Relaxed structures: Cu2InAlO4

Films of Cu2InAlO4 with (10-10) faces were cut to different thicknesses. Each has the bulk's composition, and bare surfaces. The in-plane lattice was held at the bulk's, and all atoms relaxed.

The (10-10) surface of Cu2InAlO4 (P-3m1), 5.4 Å film, relaxed in PBE:
16
Lattice="3.1104 0 0 0 11.6405 0 0 0 17.4895" pbc="T T F"
O 0 1.162 6.27
Cu 0 2.981 6.584
O 0 4.825 6.774
In 1.555 0.254 7.311
Al 1.555 5.49 7.57
O 0 10.543 8.1
O 0 6.782 8.186
Cu 0 8.672 8.223
Cu 1.555 2.969 9.266
O 1.555 4.859 9.304
O 1.555 1.098 9.39
Al 0 6.15 9.919
In 0 11.386 10.178
O 1.555 6.816 10.716
Cu 1.555 8.66 10.905
O 1.555 10.478 11.22

The (10-10) surface of Cu2InAlO4 (P-3m1), 8.1 Å film, relaxed in PBE:
24
Lattice="3.1104 0 0 0 11.6405 0 0 0 20.1833" pbc="T T F"
O 0 1.183 6.204
Cu 0 3.01 6.58
O 0 4.863 6.844
In 1.555 0.176 7.165
Al 1.555 5.548 7.651
O 0 10.515 8.058
Cu 0 8.643 8.332
O 0 6.744 8.386
O 1.555 1.129 9.154
Cu 1.555 2.97 9.305
O 1.555 4.836 9.345
In 0 0 10.092
Al 0 5.82 10.092
O 1.555 6.804 10.838
Cu 1.555 8.671 10.878
O 1.555 10.511 11.029
O 0 4.896 11.797
Cu 0 2.998 11.851
O 0 1.125 12.125
Al 1.555 6.092 12.532
In 1.555 11.464 13.019
O 0 6.778 13.34
Cu 0 8.63 13.603
O 0 10.458 13.979

The (10-10) surface of Cu2InAlO4 (P-3m1), 10.8 Å film, relaxed in PBE:
32
Lattice="3.1104 0 0 0 11.6405 0 0 0 22.877" pbc="T T F"
O 0 1.228 6.146
Cu 0 3.042 6.604
O 0 4.887 6.928
In 1.555 0.203 7.084
Al 1.555 5.551 7.75
O 0 10.495 7.946
Cu 0 8.639 8.308
O 0 6.757 8.495
O 1.555 1.101 9.079
Cu 1.555 2.953 9.303
O 1.555 4.833 9.434
In 0 11.545 9.972
Al 0 5.853 10.2
O 1.555 6.763 11.021
Cu 1.555 8.636 11.038
O 1.555 10.489 11.011
Cu 0 3.004 11.839
O 0 1.151 11.866
O 0 4.877 11.856
Al 1.555 5.788 12.677
In 1.555 0.095 12.905
O 0 6.807 13.443
Cu 0 8.688 13.574
O 0 10.539 13.797
O 1.555 4.883 14.382
Cu 1.555 3.002 14.569
O 1.555 1.145 14.931
Al 0 6.089 15.127
In 0 11.438 15.793
O 1.555 6.754 15.949
Cu 1.555 8.599 16.273
O 1.555 10.412 16.731

The (10-10) surface of Cu2InAlO4 (P-3m1), 13.5 Å film, relaxed in PBE:
40
Lattice="3.1104 0 0 0 11.6405 0 0 0 25.5707" pbc="T T F"
O 0 1.265 6.109
Cu 0 3.068 6.624
In 1.555 0.214 7.019
O 0 4.904 7.001
Al 1.555 5.567 7.83
O 0 10.494 7.877
Cu 0 8.643 8.315
O 0 6.766 8.581
O 1.555 1.116 9.013
Cu 1.555 2.958 9.317
O 1.555 4.837 9.511
In 0 11.559 9.891
Al 0 5.84 10.292
O 1.555 10.463 10.905
Cu 1.555 8.62 11.02
O 1.555 6.76 11.117
O 0 1.122 11.786
Cu 0 2.99 11.852
O 0 4.875 11.947
In 1.555 0 12.785
Al 1.555 5.82 12.785
O 0 6.765 13.624
Cu 0 8.651 13.718
O 0 10.519 13.785
O 1.555 4.88 14.453
Cu 1.555 3.02 14.551
O 1.555 1.178 14.666
Al 0 5.8 15.279
In 0 0.082 15.68
O 1.555 6.804 16.06
Cu 1.555 8.682 16.254
O 1.555 10.525 16.558
O 0 4.875 16.99
Cu 0 2.997 17.256
O 0 1.146 17.694
Al 1.555 6.073 17.74
O 0 6.737 18.57
In 1.555 11.427 18.552
Cu 0 8.573 18.947
O 0 10.376 19.462
